Relaxed structures: RuTi

Films of RuTi with (110) faces were cut to different thicknesses. Each has the bulk's composition, and bare surfaces. The in-plane lattice was held at the bulk's, and all atoms relaxed.

The (110) surface of RuTi (Pm-3m), 6.4 Å film, relaxed in LDA (Quantum ESPRESSO):
6
Lattice="3.0216 0 0 0 4.2732 0 0 0 17.2754" pbc="T T F"
Ti 0 2.137 6.51
Ru 1.511 0 6.614
Ti 0 0 8.638
Ru 1.511 2.137 8.638
Ru 1.511 0 10.661
Ti 0 2.137 10.766

The (110) surface of RuTi (Pm-3m), 8.6 Å film, relaxed in LDA (Quantum ESPRESSO):
8
Lattice="3.0216 0 0 0 4.2732 0 0 0 19.4131" pbc="T T F"
Ti 0 2.137 6.5
Ru 1.511 0 6.634
Ti 0 0 8.61
Ru 1.511 2.137 8.641
Ru 1.511 0 10.772
Ti 0 2.137 10.803
Ru 1.511 2.137 12.779
Ti 0 0 12.913

The (110) surface of RuTi (Pm-3m), 10.7 Å film, relaxed in LDA (Quantum ESPRESSO):
10
Lattice="3.0216 0 0 0 4.2732 0 0 0 21.5507" pbc="T T F"
Ti 0 2.137 6.489
Ru 1.511 0 6.645
Ti 0 0 8.616
Ru 1.511 2.137 8.647
Ru 1.511 0 10.775
Ti 0 2.137 10.775
Ti 0 0 12.935
Ru 1.511 2.137 12.904
Ru 1.511 0 14.906
Ti 0 2.137 15.061

The (110) surface of RuTi (Pm-3m), 12.8 Å film, relaxed in LDA (Quantum ESPRESSO):
12
Lattice="3.0216 0 0 0 4.2732 0 0 0 23.6884" pbc="T T F"
Ti 0 2.137 6.486
Ru 1.511 0 6.652
Ti 0 0 8.613
Ru 1.511 2.137 8.648
Ru 1.511 0 10.785
Ti 0 2.137 10.774
Ti 0 0 12.915
Ru 1.511 2.137 12.904
Ru 1.511 0 15.041
Ti 0 2.137 15.075
Ru 1.511 2.137 17.036
Ti 0 0 17.202
